Relaxed structures: ScW2Fe9

One point defect at a time was put into ScW2Fe9: Fe vacancy (12-fold site); W vacancy. The perfect cell has 36 atoms. Its lattice was held, and the atoms relaxed.

ScW2Fe9 (R-3m), spin-polarized, relaxed in PBEsol:
{"group": "R-3m", "cell": {"a": 4.661, "c": 22.838}, "sites": [["Fe", "3b", 0, 0, 0.5], ["Fe", "6c", 0, 0, 0.3348], ["Fe", "18h", 0.0077, 0.5039, 0.9142], ["Sc", "3a", 0, 0, 0], ["W", "6c", 0, 0, 0.1414]]}

ScW2Fe9 (R-3m), spin-polarized, relaxed in r2SCAN (doubtful):
{"group": "R-3m", "cell": {"a": 4.81, "c": 23.631}, "sites": [["Fe", "3b", 0, 0, 0.5], ["Fe", "6c", 0, 0, 0.3333], ["Fe", "18h", 0.0026, 0.5013, 0.9146], ["Sc", "3a", 0, 0, 0], ["W", "6c", 0, 0, 0.1476]]}

A neutral Fe vacancy (12-fold site) in ScW2Fe9 (R-3m), 36-atom cell, spin-polarized, relaxed in PBEsol:
35
Lattice="0 8.0731 0 -6.9915 4.0366 0 -2.3305 1.3455 7.6128" pbc="T T T"
Fe -6.992 6.729 0.023
Fe -2.332 6.727 0.023
Fe -3.487 2.013 1.923
Fe -4.662 4.056 1.917
Fe -5.843 10.082 1.917
Fe -1.191 2.007 1.96
Fe -5.81 6.034 1.962
Fe -3.51 6.04 1.971
Fe -1.139 6.051 1.962
Fe -6.986 8.093 1.971
Fe -2.333 8.101 1.96
W -6.986 4.033 3.228
W -2.333 4.035 3.223
W -4.661 8.075 3.223
Fe -4.684 2.704 3.806
Fe -6.995 6.69 3.843
Fe -2.299 6.749 3.843
W -2.336 1.348 4.382
W -4.652 5.389 4.381
W -6.994 9.407 4.381
Fe -3.471 3.38 5.637
Fe -4.663 9.389 5.637
Fe -5.864 3.385 5.666
Fe -6.995 5.335 5.694
Fe -2.329 5.348 5.655
Fe -8.184 7.418 5.659
Fe -5.796 7.416 5.655
Fe -3.525 7.415 5.659
Fe -8.117 11.463 5.694
Fe -4.528 2.614 7.575
Sc -9.178 5.299 7.604
Sc -4.811 5.293 7.604
Fe -2.463 6.649 7.584
Fe -6.99 6.882 7.584
Sc -6.99 9.593 7.604

A neutral Fe vacancy (12-fold site) in ScW2Fe9 (R-3m), 36-atom cell, spin-polarized, relaxed in r2SCAN (doubtful):
35
Lattice="0 8.3305 0 -7.2144 4.1653 0 -2.4048 1.3884 7.8769" pbc="T T T"
Fe -0.002 2.772 0.002
Sc -7.157 4.132 0.004
Fe -0.091 5.503 0.003
Fe -4.811 5.657 0.003
Fe -2.402 6.946 0.002
Fe -3.604 2.081 1.912
Fe -4.815 4.169 1.922
Fe -6.018 10.416 1.922
Fe -1.217 2.079 2.028
Fe -6.004 6.235 2.031
Fe -3.616 6.235 2.025
Fe -1.187 6.247 2.031
Fe -7.208 8.344 2.025
Fe -2.409 8.345 2.028
W -7.209 4.162 3.542
W -2.412 4.161 3.472
W -4.809 8.339 3.472
Fe -4.807 2.775 3.882
Fe -7.215 6.946 3.95
Fe -2.408 6.941 3.95
W -2.405 1.388 4.395
W -4.813 5.548 4.397
W -7.212 9.725 4.397
Fe -3.601 3.477 5.844
Fe -4.812 9.71 5.844
Fe -6.022 3.477 5.927
Fe -7.212 5.536 5.936
Fe -2.403 5.539 5.86
Fe -8.431 7.641 5.86
Fe -5.999 7.642 5.86
Fe -3.618 7.647 5.86
Fe -8.4 11.809 5.936
Fe -4.713 2.721 7.872
Sc -4.865 5.523 7.869
Sc -7.215 9.782 7.869

A neutral W vacancy in ScW2Fe9 (R-3m), 36-atom cell, spin-polarized, relaxed in PBEsol:
35
Lattice="0 8.0731 0 -6.9915 4.0366 0 -2.3305 1.3455 7.6128" pbc="T T T"
Fe -4.655 2.695 0.016
Fe -0.01 2.697 0.032
Sc -2.332 4.038 0.048
Fe -2.331 6.721 0.016
Fe -1.181 1.984 1.982
Fe -4.678 4.067 1.981
Fe -5.811 6.046 1.95
Fe -3.531 6.054 1.981
Fe -1.129 6.057 1.981
Fe -6.97 8.104 1.982
Fe -2.332 8.089 1.95
Fe -5.841 10.085 1.95
Fe -3.479 10.059 1.981
W -6.993 4.039 3.271
W -4.664 8.073 3.271
Fe -6.987 6.725 3.81
Fe -2.333 6.733 3.809
Fe -4.667 10.764 3.809
W -2.33 1.436 4.34
W -4.586 5.339 4.344
W -7.069 9.373 4.34
Fe -3.467 3.382 5.646
Fe -2.332 5.349 5.646
Fe -6.963 5.355 5.646
Fe -8.188 7.419 5.641
Fe -5.789 7.389 5.646
Fe -3.507 7.43 5.647
Fe -4.684 9.388 5.634
Fe -5.857 11.432 5.647
Fe -8.142 11.472 5.634
Fe -4.658 2.698 7.592
Fe -6.99 6.727 7.591
Fe -2.335 6.722 7.592
Sc -6.99 9.419 7.601
Sc -2.33 9.417 7.601

A neutral W vacancy in ScW2Fe9 (R-3m), 36-atom cell, spin-polarized, relaxed in r2SCAN (doubtful):
35
Lattice="0 8.3305 0 -7.2144 4.1653 0 -2.4048 1.3884 7.8769" pbc="T T T"
Fe -2.406 1.401 0.016
Fe -4.798 2.785 0.014
Fe -4.8 5.548 0.013
Fe -0.011 5.548 0.016
Fe -2.406 6.928 0.014
Fe -1.203 2.057 2.039
Fe -4.83 4.181 2.045
Fe -6.015 6.25 2.019
Fe -3.631 6.257 2.045
Fe -1.177 6.26 2.048
Fe -7.192 8.344 2.039
Fe -2.404 8.328 2.031
Fe -6.01 10.413 2.031
Fe -3.605 10.385 2.048
W -7.212 4.169 3.473
W -4.811 8.327 3.473
Fe -7.235 6.954 3.949
Fe -4.788 2.791 3.955
Fe -2.406 6.916 3.955
W -2.406 1.395 4.411
W -4.797 5.547 4.404
W -7.221 9.716 4.411
Fe -3.595 3.476 5.839
Fe -2.403 5.54 5.839
Fe -8.426 7.642 5.844
Fe -7.194 5.542 5.858
Fe -5.992 7.624 5.858
Fe -3.605 7.669 5.858
Fe -4.835 9.71 5.866
Fe -8.422 11.828 5.866
Fe -6.039 11.783 5.858
Sc -4.807 5.552 7.795
Sc -2.405 1.39 7.859
Fe -2.416 4.171 7.861
Sc -7.216 9.719 7.859
